Computed properties of Mg2C2O3S3 (C2)

This crystal was derived from Zn2C2O3S3 (C2; itself made from CdCO3 by substitution) by replacing Zn by Mg.

Structure relaxed by PBE in the program VASP. Also run on that structure: the hybrid HSE06@PBE (GPAW).

Computing times, on virtual CPUs of a shared server
Method | k-points | One run
PBE (VASP) | 5×5×4 | not given
HSE06@PBE (GPAW) | 3×3×2 | 2.2 min on 2 CPUs
One run is the wall time to compute the 10-atom cell from scratch, at fixed geometry with those k-points, plus any analysis of its bands, orbitals and charges, which differs between methods.

The cell's proportions changed by 34% as it relaxed. The formation energy's elemental references include diamond-cubic C and the S8 molecule. In PBE, the conduction edge lies off the points of symmetry and was only roughly located, which at times puts the electron mass 10% or more off.

The crystal is monoclinic (C2). Its primitive cell in extended XYZ format, in Å:
10
Lattice="3.9689 -3.9202 0.8438 3.9689 3.9202 0.8438 -1.6046 0 5.62" pbc="T T T"
C 3.167 -2.511 3.654
C 3.969 2.16 0.844
O 2.898 2.749 1.143
O 3.435 2.749 6.165
O 3.167 -1.214 3.654
S 0.705 0.633 2.489
S 5.629 0.633 4.819
S 3.969 0.32 0.844
Mg 5.125 -0.799 2.791
Mg 1.208 -0.799 4.517

Property | PBE | HSE06@PBE
Band gap (eV) | 2.48 | 3.86
Formation energy (eV/atom) | −1.091 | n/a
Volume per atom (Å³) | 18.55 | n/a
Harmonic-mean electron mass (m_e) | 1.979 | n/a
Harmonic-mean hole mass (m_e) | 3.66 | n/a

In PBE the gap is indirect; the valence edge is mainly S p and O p; the conduction edge is mainly C p and O p. The machine-learned potential MACE-MPA-0+D3(BJ) has no result, as it relaxes the parent to another structure.